Relaxed structures: TaWCo3Ni3

In TaWCo3Ni3, a fraction x of the Ta atoms was replaced by Nb. Every composition used one cell of 16 atoms with 2 of these sites, and the atoms and the lattice relaxed.

TaNbW2Co6Ni6 (Imm2), relaxed in PBEsol:
{"group": "Imm2", "cell": {"a": 5.096, "b": 8.213, "c": 8.77}, "sites": [["Co", "2a", 0, 0, 0.1628], ["Co", "2b", 0, 0.5, 0.1628], ["Co", "8e", 0.2382, 0.2502, 0.0812], ["Nb", "2a", 0, 0, 0.6657], ["Ni", "4c", 0.2451, 0, 0.9187], ["Ni", "4c", 0.2451, 0.5, 0.9186], ["Ni", "4d", 0, 0.2501, 0.8392], ["Ta", "2b", 0, 0.5, 0.6657], ["W", "4d", 0, 0.2501, 0.3326]]}

NbWCo3Ni3 (Amm2), relaxed in r2SCAN:
{"group": "Amm2", "cell": {"a": 4.121, "b": 5.11, "c": 8.794}, "sites": [["Co", "2b", 0.5, 0, 0.1624], ["Co", "4d", 0, 0.2376, 0.0812], ["Nb", "2b", 0.5, 0, 0.6657], ["Ni", "2a", 0, 0, 0.8394], ["Ni", "4e", 0.5, 0.2453, 0.9186], ["W", "2a", 0, 0, 0.3329]]}

NbWCo3Ni3 (Amm2), relaxed in PBEsol:
{"group": "Amm2", "cell": {"a": 4.106, "b": 5.095, "c": 8.773}, "sites": [["Co", "2b", 0.5, 0, 0.1628], ["Co", "4d", 0, 0.2384, 0.0812], ["Nb", "2b", 0.5, 0, 0.6657], ["Ni", "2a", 0, 0, 0.8392], ["Ni", "4e", 0.5, 0.245, 0.9187], ["W", "2a", 0, 0, 0.3326]]}
